Computed properties of TaNb5C6 (Pmm2)

TaNb5C6 was modelled from TaNb5N6 (Pmm2; itself made from NbN by substitution) by replacing N by C.

How was it computed?
PBEsol: plane-wave DFT (VASP), gave the structure
PET-OMAD-S: machine-learned potential, relaxed for itself

Computing times, on virtual CPUs of a shared server
Method | k-points | One run
PBEsol (VASP) | 11×4×6 | 2.8 min on 4 CPUs
PET-OMAD-S | n/a | under 1 s on 1 CPU
One run is the wall time to compute the 12-atom cell from scratch, at fixed geometry with those k-points, plus any analysis of its bands, orbitals and charges, which differs between methods.

The density of states is a broadened average over interpolated bands, and can be 20% or more from the value at the Fermi level itself. The formation energy's elemental references include diamond-cubic C.

Where are the atoms?
Orthorhombic, Pmm2 (No. 25), with a = 3.027 Å, b = 8.579 Å, c = 5.237 Å
C 2g (0, 0.334, 0.668), 1a (0, 0, 0.666), 2h (1/2, 0.333, 0.166), 1c (1/2, 0, 0.167)
Nb 2h (1/2, 0.167, 0.833), 2g (0, 0.167, 0.333), 1b (0, 1/2, 0.333)
Ta 1d (1/2, 1/2, 0.834)

What does the calculation predict?
Property | Method and value
Formation energy (eV/atom) | PBEsol gives −0.219, PET-OMAD-S gives −0.255
Volume per atom (Å³) | PBEsol gives 11.33, PET-OMAD-S gives 11.32
Bulk modulus (GPa) | PET-OMAD-S gives 261
Density of states within 0.4 eV of E_F (states/eV per atom) | PBEsol gives 0.74

It has no band gap in PBEsol, and the states at the Fermi level are mainly Nb d.

What is known of its stability?
At 0 K, PET-OMAD-S finds no imaginary vibration in a supercell of 48 atoms.